Crystal record: LaCu2Zn4 (I4/mmm)

The starting structure is a calculated one from the Alexandria database (agm005942228).

How was it computed?
We optimised the atoms and lattice with plane-wave r2SCAN in our DFT code, keeping the symmetry. For comparison we relaxed it with PBEsol (our DFT code), r2SCAN+D3(BJ)+SOC (our DFT code) and the machine-learned potential MACE-MPA-0.

Computing times, on virtual CPUs of a shared AMD EPYC server
Method | k-points | One run
r2SCAN (our DFT code) | 9×9×9 | 51 s on 1 CPU
r2SCAN (VASP) | 9×9×9 | not given
PBEsol (our DFT code) | 9×9×9 | 34 s on 1 CPU
r2SCAN+D3(BJ)+SOC (our DFT code) | 9×9×9 | 59 s on 2 CPUs
MS-B86bl (VASP) | 9×9×9 | not given
HSE06 (our DFT code) | 9×9×9 | 1.7 min on 12 CPUs
HSEsol (our DFT code) | 9×9×9 | 51 s on 12 CPUs
MACE-MPA-0 | n/a | under 1 s on 1 CPU
One run is the wall time to compute the 7-atom cell from scratch, at fixed geometry with those k-points, plus any analysis of its bands, orbitals and charges, which differs between methods.

The density of states is a broadened average over interpolated bands, and can be 20% or more from the value at the Fermi level itself.

Where are the atoms?
data_LaCu2Zn4
_symmetry_space_group_name_H-M 'I4/mmm'
_symmetry_Int_Tables_number 139
_cell_length_a 6.639
_cell_length_b 6.639
_cell_length_c 5.124
_cell_angle_alpha 90
_cell_angle_beta 90
_cell_angle_gamma 90
loop_
_atom_site_label
_atom_site_fract_x
_atom_site_fract_y
_atom_site_fract_z
Cu1 0 0.5 0.25
Zn1 0.3087 0.3087 0
La1 0 0 0

What is known of its stability?
At 0 K, PBEsol finds no imaginary vibration at the zone centre.

What does the calculation predict?
Property | r2SCAN | PBEsol | r2SCAN+D3(BJ)+SOC | MACE-MPA-0
Formation energy (eV/atom) | −0.211 | −0.201 | −0.207 | −0.204
Volume per atom (Å³) | 16.13 | 15.72 | 15.74 | 16.70
Bulk modulus (GPa) | n/a | 96 | n/a | 77
Density of states at E_F (states/eV per atom) | 0.28 | 0.29 | 0.27 | n/a
Shear modulus (GPa) | n/a | 45 | n/a | 32
Debye temperature from elasticity (K) | n/a | 315 | n/a | 271
Highest phonon at Γ (cm⁻¹) | n/a | 214 | n/a | 196

It has no band gap in r2SCAN. It has none in HSE06 or HSEsol either.